Magnetic moments of MnSn9O20 (C2/m)

The starting structure is that of TiSn9O20 (C2/m), with Ti replaced by Mn.

VASP relaxed the atoms and the lattice in PBE+U, with PBE PAW potentials (O, Mn_pv, Sn_d), a 520 eV cutoff, Gaussian smearing of 0.05 eV, U = 3.9 eV on Mn d and 4×4×3 k-points along the computed cell's own vectors. r2SCAN was run once at that geometry, with no U, from the same starting spins. The spins are collinear and spin–orbit coupling is left out, so no moment has an orbital part. An atom's moment is the part within a sphere round it, so the atoms' moments needn't add up to the cell's. In a test, such moments on V to Ni lay typically 0.2 to 0.4 μB from measured ordered moments.

Computing times, on virtual CPUs of a shared server
Method | k-points | Work | Runs | Total CPU time
PBE+U (VASP) | 4×4×3 | 1 cell of 30 atoms, relaxed | 2 | 86 min
r2SCAN (VASP) | 4×4×3 | 1 cell of 30 atoms, fixed geometry | 1 | 94 min
A total includes any relaxation, mostly from another method's geometry, and further runs for band edges, spin states, other properties or references, whose cells and meshes can differ.

The PBE+U formation energy is against the pure elements, each relaxed by the same method but with no U on Mn. It includes the fitted corrections of Wang et al. (2021) that the Materials Project uses: −0.687 eV for each O and −1.668 eV for each Mn. In a test on known compounds, such values lay typically 0.05 eV per atom from measured enthalpies, and over 0.18 in one case of ten. It doesn't show whether the crystal is stable against other compounds.

The crystal is monoclinic, C2/m (No. 12), with a = 14.546 Å, b = 6.777 Å, c = 7.509 Å, β = 92.5°. These and the sites are of the conventional cell, and the computed one has 30 atoms.

Element | Site | Position | Spin moment in PBE+U (μB) | Spin moment in r2SCAN (μB)
O | 4g | 0, 0.2963, 0 | −0.05 | −0.02
O | 8j | 0.1011, 0.1941, 0.5920 | 0.00 | 0.00
O | 4i | 0.3376, 0, 0.1459 | 0.00 | 0.00
O | 4i | 0.0554, 0, 0.2423 | −0.04 | 0.00
O | 4i | 0.8699, 0, 0.0564 | −0.03 | 0.00
O | 4i | 0.2594, 0, 0.4547 | 0.00 | 0.00
O | 4i | 0.5380, 0, 0.3433 | 0.00 | 0.00
O | 8j | 0.2010, 0.3068, 0.1960 | 0.00 | 0.00
Mn | 2a | 0, 0, 0 | 3.18 | 2.94
Sn | 2c | 0, 0, 1/2 | 0.00 | 0.00
Sn | 4i | 0.1966, 0, 0.1979 | 0.01 | 0.01
Sn | 4i | 0.3988, 0, 0.4016 | 0.00 | 0.00
Sn | 4i | 0.5991, 0, 0.0976 | 0.00 | 0.00
Sn | 4i | 0.1985, 0, 0.7019 | 0.00 | 0.00

Net spin moment of the 30-atom cell: PBE+U gives 3.00 μB, r2SCAN gives 3.00 μB
Formation energy: PBE+U gives −2.053 eV/atom
Volume: PBE+U gives 12.32 Å³ per atom

In PBE+U the state given has parallel spins, and a gap at the computed k-points. Its spins started with sizes of 5 μB on Mn. The crystal was relaxed from a start with parallel spins. No other order was tried, so the true one is left open. The relaxation kept the symmetry of the atoms and their starting spins. Any distortions of under 0.02 Å were then averaged out.